Magnetic moments of FeGeO3 (C2/c)

The starting structure is Materials Project mp-22334.

Method
VASP relaxed the atoms and the lattice in PBE+U, with PBE PAW potentials (O, Fe_pv, Ge_d), a 520 eV cutoff, Gaussian smearing of 0.05 eV, U = 5.3 eV on Fe d and 4×4×5 k-points along the computed cell's own vectors. r2SCAN was run once at that geometry, with no U, from the same starting spins. The spins are collinear and spin–orbit coupling is left out, so no moment has an orbital part. An atom's moment is the part within a sphere round it, so the atoms' moments needn't add up to the cell's. In a test, such moments on V to Ni lay typically 0.2 to 0.4 μB from measured ordered moments. In a test, a search of spin orders like the one below ended with antiparallel spins for three in four known antiferromagnets, and with parallel ones for seven in eight ferromagnets.

Computing times, on virtual CPUs of a shared Intel Xeon server
Method | k-points | Work | Runs | Total CPU time
PBE+U (VASP) | 4×4×5 | 1 cell of 20 atoms, relaxed | 6 | 5.6 h
r2SCAN (VASP) | 4×4×5 | 1 cell of 20 atoms, fixed geometry | 1 | 91 min
A total includes any relaxation, mostly from another method's geometry, and further runs for band edges, spin states, other properties or references, whose cells and meshes can differ.

The PBE+U formation energy is against the pure elements, each relaxed by the same method but with no U on Fe. It includes the fitted corrections of Wang et al. (2021) that the Materials Project uses: −0.687 eV for each O and −2.256 eV for each Fe. In a test on known compounds, such values lay typically 0.05 eV per atom from measured enthalpies, and over 0.18 in one case of ten. It doesn't show whether the crystal is stable against other compounds.

Results
Property | Method and value
Net spin moment of the 20-atom cell | PBE+U gives 0.00 μB, r2SCAN gives 0.02 μB
Formation energy | PBE+U gives −1.916 eV/atom
Volume | PBE+U gives 11.93 Å³ per atom

In PBE+U the state given has antiparallel spins that cancel, and a gap at the computed k-points. Its spins started with sizes of 5 μB on Fe. The crystal was first relaxed from a start with parallel spins, and two other patterns of signs were then tried at that geometry. The lower lay 2 meV per atom of Fe below the first state, so it was relaxed in its turn and is the one given. The first had parallel spins, with a net moment of 16.00 μB for this cell. So small a difference leaves the true order open. The relaxation kept the symmetry of the atoms and their starting spins. Any distortions of under 0.02 Å were then averaged out.

Structure
The crystal is monoclinic, C2/c (No. 15), with a = 9.924 Å, b = 9.305 Å, c = 5.281 Å, β = 101.9°. These and the sites are of the conventional cell, and the computed one has 20 atoms.

Element | Site | Position | Spin moment in PBE+U (μB) | Spin moment in r2SCAN (μB)
O | 8f | 0.1179, 0.0901, 0.6414 | 0.01 | 0.03
O | 8f | 0.1160, 0.2606, 0.1188 | 0.00 | 0.00
O | 8f | 0.1418, 0.5656, 0.0856 | −0.01 | −0.02
Fe | 4e | 0, 0.0932, 1/4 | 3.75 | 3.66
Fe | 4e | 0, 0.7280, 1/4 | −3.75 | −3.64
Ge | 8f | 0.2004, 0.4078, 0.2836 | 0.00 | 0.00